Ge4SnS3Te2 (I4mm)

Ge4SnS3Te2 was modelled from Pb4SnS3Te2 (I4mm; itself made from Pb4SnS5 by substitution) by replacing Pb by Ge.

Method
We optimised the atoms and lattice with plane-wave LDA in VASP, keeping the symmetry. For comparison we relaxed it with the machine-learned potential SevenNet-l3i5.

Computing times, on virtual CPUs of a shared server
Method | k-points | One run
LDA (VASP) | 9×9×9 | 3 min on 4 CPUs
TPSS (VASP) | 9×9×9 | 11 min on 2 CPUs
SevenNet-l3i5 | n/a | under 1 s on 1 CPU
One run is the wall time to compute the 10-atom cell from scratch, at fixed geometry with those k-points, plus any analysis of its bands, orbitals and charges, which differs between methods.

A machine-learned potential finds that this structure, once disturbed, distorts and gains at least 38 meV per atom. Spin-orbit coupling is left out of the properties listed below, though the crystal holds Te. The formation energy's elemental references include the S8 molecule.

Properties
Method | Band gap (eV) | Formation energy (eV/atom) | Volume per atom (Å³)
LDA | 0.04 | −0.220 | 22.77
SevenNet-l3i5 | n/a | −0.168 | 25.09

Stability
At 0 K, SevenNet-l3i5 finds it unstable, with imaginary vibration at the zone centre (down to 133i cm⁻¹).

Structure
data_Ge4SnS3Te2
_symmetry_space_group_name_H-M 'I4mm'
_symmetry_Int_Tables_number 107
_cell_length_a 4.001
_cell_length_b 4.001
_cell_length_c 28.438
_cell_angle_alpha 90
_cell_angle_beta 90
_cell_angle_gamma 90
loop_
_atom_site_label
_atom_site_fract_x
_atom_site_fract_y
_atom_site_fract_z
S1 0 0 0.5043
S2 0 0 0.308
S3 0 0 0.8981
Sn1 0 0 0.9926
Te1 0 0 0.1034
Te2 0 0 0.7057
Ge1 0 0 0.5906
Ge2 0 0 0.2004
Ge3 0 0 0.8048
Ge4 0 0 0.392

Sn has 5 S at 2.69 to 2.85 and 1 Te at 3.15 Å.